Computed properties of K6InAs3 (P21/m)

K6InAs3 was derived from Cs6InAs3 (P21/m) by replacing Cs by K.

PBE: plane-wave DFT (our DFT code), gave the structure
HSE06@PBE: hybrid DFT (GPAW), at the PBE geometry
PET-OMat-S: machine-learned potential, relaxed for itself

Computing times, on virtual CPUs of a shared Intel Xeon (Granite Rapids) server
Method | k-points | One run
PBE (our DFT code) | 2×3×2 | 1.7 min on 2 CPUs
r2SCAN+D3(BJ)-ATM (our DFT code) | 2×3×2 | 68 s on 2 CPUs
HSE06@PBE (GPAW) | 1×2×1 | not given
PET-OMat-S | n/a | under 1 s on 1 CPU
One run is the wall time to compute the 20-atom cell from scratch, at fixed geometry with those k-points, plus any analysis of its bands, orbitals and charges, which differs between methods.

{"space_group": "P21/m (No. 11)", "abc_angstrom": [10.265, 5.883, 11.671], "angles": [90, 100.6, 90], "sites": [["As", "2e", 0.1595, 0.25, 0.8774], ["As", "2e", 0.213, 0.25, 0.4993], ["As", "2e", 0.4217, 0.75, 0.2095], ["In", "2e", 0.3224, 0.25, 0.7233], ["K", "2e", 0.5305, 0.25, 0.0749], ["K", "2e", 0.2694, 0.25, 0.2283], ["K", "2e", 0.5795, 0.25, 0.4958], ["K", "2e", 0.1352, 0.75, 0.0208], ["K", "2e", 0.884, 0.25, 0.317], ["K", "2e", 0.0704, 0.75, 0.3725]]}

In has 3 As at 2.60 to 2.67 Å.

At 0 K, PET-OMat-S finds no imaginary vibration in a supercell of 40 atoms.

Band gap (eV): PBE gives 0.29, HSE06@PBE gives 0.90
Formation energy (eV/atom): PBE gives −0.408, PET-OMat-S gives −0.409
Volume per atom (Å³): PBE gives 34.64, PET-OMat-S gives 34.73
Bulk modulus (GPa): PET-OMat-S gives 12

The PBE gap is so narrow that the bands may be crossed or inverted.